Relaxed structures: LuScSi2O7

In LuScSi2O7, one Si atom in 8 was replaced by Al, Ga or Sb. All runs used one cell of 44 atoms, in which the atoms and the lattice relaxed.

Al substituting for Si in LuScSi2O7 (C2), 1 in 8, spin-polarized, relaxed in PBEsol:
44
Lattice="4.2969 -4.347 -4.631 -4.3074 -4.3575 4.631 -4.5147 -0.0056 -9.3137" pbc="T T T"
O -0.666 -4.577 -11.568
Si -2.237 -4.364 -11.225
O -2.479 -2.981 -10.397
O -2.673 -5.655 -10.33
Sc -4.513 -5.977 -9.311
O -3.249 -7.212 -8.389
O -3.049 -1.462 -8.417
O 0.168 -5.679 -8.301
O -0.004 -2.983 -8.262
O -4.111 -4.344 -7.984
O 2.468 -4.345 -7.938
Si -0.201 -4.362 -7.386
O -1.763 -4.566 -6.994
Si -3.318 -4.364 -6.549
Si 3.252 -4.353 -6.508
O -5.945 -4.345 -5.993
O 0.572 -4.342 -5.945
O -3.48 -2.996 -5.652
O -3.664 -5.67 -5.611
Sc -5.581 -6.022 -4.707
Lu -5.569 -2.616 -4.707
Lu -2.278 -6.982 -4.584
Sc 1.023 -5.983 -4.65
Lu 1.023 -2.641 -4.646
Sc -2.27 -1.645 -4.601
O -0.825 -5.659 -3.663
O -0.994 -2.979 -3.616
O 1.526 -4.35 -3.368
O -5.283 -4.316 -3.283
Al -7.607 -4.363 -2.867
Si -1.24 -4.356 -2.755
O -2.839 -4.55 -2.453
Si -4.372 -4.351 -1.917
O -0.481 -4.342 -1.322
O -6.982 -4.36 -1.211
O -1.269 -7.324 -1.026
O -4.709 -5.665 -0.989
O -4.532 -2.986 -1.02
O -1.421 -1.321 -0.968
Lu 0.002 -2.664 -0.01
O -1.891 -5.665 0.962
O -2.062 -2.982 1.015
Si -2.236 -4.36 1.894
O -3.789 -4.562 2.349

Ga substituting for Si in LuScSi2O7 (C2), 1 in 8, spin-polarized, relaxed in PBEsol:
44
Lattice="4.3212 -4.3465 -4.6193 -4.3218 -4.3337 4.6067 -4.5696 -0.0139 -9.3098" pbc="T T T"
O -0.765 -4.892 -11.354
Si -2.316 -4.419 -11.211
O -2.484 -3.013 -10.394
O -2.857 -5.691 -10.335
O -3.316 -7.182 -8.385
O -3.048 -1.5 -8.423
O 0.169 -5.669 -8.31
O 0.009 -2.975 -8.264
O -4.169 -4.33 -7.984
O 2.49 -4.341 -7.923
Si -0.208 -4.355 -7.395
O -1.787 -4.546 -7.046
Si -3.335 -4.348 -6.57
Si 3.267 -4.339 -6.491
O -6 -4.322 -6.01
O 0.553 -4.34 -5.948
O -3.499 -2.988 -5.667
O -3.681 -5.661 -5.644
Lu -5.619 -2.55 -4.774
Sc -5.593 -6.003 -4.725
Lu -2.271 -6.952 -4.599
Sc 1.034 -5.961 -4.641
Lu 1.008 -2.64 -4.642
Sc -2.28 -1.633 -4.616
O -0.826 -5.638 -3.661
O -1.005 -2.958 -3.621
O -5.229 -4.269 -3.361
O 1.538 -4.332 -3.369
Ga -7.788 -4.37 -2.83
Si -1.256 -4.333 -2.762
O -2.847 -4.531 -2.451
Si -4.396 -4.318 -1.943
O -0.507 -4.308 -1.321
O -6.906 -4.319 -1.224
O -1.296 -7.292 -1.036
O -4.72 -5.649 -1.029
O -4.531 -2.955 -1.036
O -1.422 -1.306 -0.963
Sc -0.049 -5.957 0.003
Lu 0.012 -2.648 -0.022
O -1.928 -5.638 0.959
O -2.061 -2.958 0.998
Si -2.255 -4.324 1.88
O -3.803 -4.501 2.36

Sb substituting for Si in LuScSi2O7 (C2), 1 in 8, spin-polarized, relaxed in PBEsol:
44
Lattice="4.3708 -4.3071 -4.586 -4.41 -4.4292 4.664 -4.5605 0.0629 -9.2569" pbc="T T T"
Si -2.092 -4.483 -11.279
O -1.536 -3.087 -10.7
O -2.774 -5.449 -10.163
O -2.948 -1.678 -8.603
O -3.202 -6.947 -8.302
O 0.201 -5.583 -8.224
O 0.101 -2.852 -8.159
O -4.226 -4.286 -7.835
O 2.551 -4.27 -7.814
Si -0.187 -4.25 -7.342
O -1.778 -4.405 -7.073
O -5.154 -1.144 -7.106
Si -3.284 -4.298 -6.492
Si 3.282 -4.345 -6.361
O -6.083 -4.304 -5.89
O 0.514 -4.265 -5.863
O -3.464 -2.949 -5.576
O -3.572 -5.598 -5.529
Sc -5.488 -6.084 -4.788
Lu -5.596 -2.49 -4.773
Sc 0.891 -5.901 -4.571
Lu 1.022 -2.591 -4.552
Sc -2.27 -1.585 -4.525
Lu -2.296 -6.966 -4.417
O -0.904 -5.579 -3.495
O -1.005 -2.905 -3.538
O 1.507 -4.321 -3.314
O -5.44 -4.303 -3.226
Sb -7.727 -4.442 -2.891
Si -1.331 -4.238 -2.641
O -2.953 -4.381 -2.411
Si -4.494 -4.328 -1.847
O -0.606 -4.194 -1.179
O -7.13 -4.4 -1.051
O -4.708 -2.955 -0.964
O -1.292 -7.371 -0.86
O -4.759 -5.651 -0.911
O -1.585 -1.332 -0.893
Sc -0.073 -5.861 0.027
Lu -0.343 -2.617 0.332
O -1.999 -5.636 0.998
O -2.41 -3.031 1.136
Si -2.435 -4.426 2.006
O -3.928 -4.788 2.562

Sb substituting for Si in LuScSi2O7 (C2), 1 in 8, spin-polarized, relaxed in r2SCAN:
44
Lattice="4.3931 -4.3223 -4.5744 -4.4293 -4.438 4.6488 -4.5598 0.0614 -9.2089" pbc="T T T"
Si -2.082 -4.502 -11.212
O -1.55 -3.109 -10.627
O -2.777 -5.472 -10.119
O -2.938 -1.684 -8.514
O -3.152 -6.94 -8.201
O 0.216 -5.583 -8.19
O 0.12 -2.873 -8.12
O -4.211 -4.293 -7.787
O 2.59 -4.283 -7.794
Si -0.183 -4.262 -7.312
O -1.765 -4.409 -7.03
O -5.165 -1.15 -7.023
Si -3.267 -4.311 -6.457
Si 3.317 -4.365 -6.349
O -6.116 -4.314 -5.858
O 0.521 -4.277 -5.846
O -3.575 -5.6 -5.502
O -3.454 -2.971 -5.544
Sc -5.498 -6.09 -4.746
Lu -5.594 -2.495 -4.749
Sc 0.9 -5.918 -4.56
Lu 1.035 -2.602 -4.533
Sc -2.266 -1.586 -4.516
Lu -2.294 -6.992 -4.419
O -0.911 -5.587 -3.485
O -1.008 -2.925 -3.524
O 1.539 -4.342 -3.302
O -5.438 -4.324 -3.212
Sb -7.783 -4.442 -2.899
Si -1.338 -4.253 -2.634
O -2.952 -4.389 -2.392
Si -4.494 -4.339 -1.849
O -0.612 -4.208 -1.18
O -7.184 -4.413 -1.084
O -4.721 -2.972 -0.973
O -1.27 -7.407 -0.863
O -4.767 -5.65 -0.909
O -1.582 -1.327 -0.896
Sc -0.059 -5.879 0.034
Lu -0.348 -2.625 0.335
O -2.004 -5.647 0.999
O -2.423 -3.054 1.131
Si -2.457 -4.444 1.995
O -3.945 -4.81 2.54
